Relaxed structures: Cd2Zn3S3Se2

In Cd2Zn3S3Se2, every Zn atom was replaced by Mg, Cu or Hg. Each began in the structure of Cd2Zn3S3Se2, and the atoms and the lattice relaxed within its symmetry.

Cd2Zn3S3Se2 (R3m), relaxed in PBEsol (VASP):
{"group": "R3m", "cell": {"a": 3.994, "c": 49.326}, "sites": [["Cd", "3a", 0, 0, 0.1366], ["Cd", "3a", 0, 0, 0.7328], ["S", "3a", 0, 0, 0.0857], ["S", "3a", 0, 0, 0.2166], ["S", "3a", 0, 0, 0.4892], ["Se", "3a", 0, 0, 0.6795], ["Se", "3a", 0, 0, 0.9469], ["Zn", "3a", 0, 0, 0.2636], ["Zn", "3a", 0, 0, 0.5362], ["Zn", "3a", 0, 0, 0.9963]]}
